Relaxed structures: ZrSnS2Se2

In ZrSnS2Se2, one Sn atom in 6 (next to 6 S) was replaced by Fe or In. All runs used one cell of 36 atoms, in which the atoms and the lattice relaxed.

ZrSnS2Se2 (P3m1), relaxed in rev-vdW-DF2 (VASP):
{"group": "P3m1", "cell": {"a": 3.74, "c": 23.994}, "sites": [["S", "1b", "1/3", "2/3", 0.1922], ["S", "1b", "1/3", "2/3", 0.4347], ["S", "1c", "2/3", "1/3", 0.3144], ["S", "1c", "2/3", "1/3", 0.8098], ["Se", "1b", "1/3", "2/3", 0.6837], ["Se", "1b", "1/3", "2/3", 0.9341], ["Se", "1c", "2/3", "1/3", 0.0705], ["Se", "1c", "2/3", "1/3", 0.5607], ["Sn", "1a", 0, 0, 0.0023], ["Sn", "1a", 0, 0, 0.2534], ["Zr", "1a", 0, 0, 0.4926], ["Zr", "1a", 0, 0, 0.7518]]}

Fe substituting for Sn (next to 6 S) in ZrSnS2Se2 (P3m1), 1 in 6, spin-polarized, relaxed in rev-vdW-DF2 (VASP):
{"group": "P31m", "cell": {"a": 6.45, "c": 23.417}, "sites": [["Fe", "1a", 0, 0, 0.2472], ["S", "3c", 0, 0.2955, 0.3065], ["S", "3c", 0, 0.3334, 0.8124], ["S", "3c", 0, 0.6665, 0.428], ["S", "3c", 0, 0.7013, 0.194], ["Se", "3c", 0, 0.3334, 0.5577], ["Se", "3c", 0, 0.337, 0.0797], ["Se", "3c", 0, 0.6667, 0.6825], ["Se", "3c", 0, 0.6695, 0.9392], ["Sn", "1a", 0, 0, 0.0108], ["Sn", "2b", "1/3", "2/3", 0.0088], ["Sn", "2b", "1/3", "2/3", 0.252], ["Zr", "1a", 0, 0, 0.4877], ["Zr", "1a", 0, 0, 0.7525], ["Zr", "2b", "1/3", "2/3", 0.4874], ["Zr", "2b", "1/3", "2/3", 0.7526]]}

In substituting for Sn (next to 6 S) in ZrSnS2Se2 (P3m1), 1 in 6, relaxed in rev-vdW-DF2 (VASP):
{"group": "P31m", "cell": {"a": 6.508, "c": 23.416}, "sites": [["In", "1a", 0, 0, 0.2509], ["S", "3c", 0, 0.3333, 0.8117], ["S", "3c", 0, 0.3413, 0.3115], ["S", "3c", 0, 0.6618, 0.1873], ["S", "3c", 0, 0.6666, 0.431], ["Se", "3c", 0, 0.3321, 0.0777], ["Se", "3c", 0, 0.3332, 0.5591], ["Se", "3c", 0, 0.6654, 0.9379], ["Se", "3c", 0, 0.6667, 0.6833], ["Sn", "1a", 0, 0, 0.0076], ["Sn", "2b", "1/3", "2/3", 0.0084], ["Sn", "2b", "1/3", "2/3", 0.2497], ["Zr", "1a", 0, 0, 0.4893], ["Zr", "1a", 0, 0, 0.7527], ["Zr", "2b", "1/3", "2/3", 0.4896], ["Zr", "2b", "1/3", "2/3", 0.7527]]}
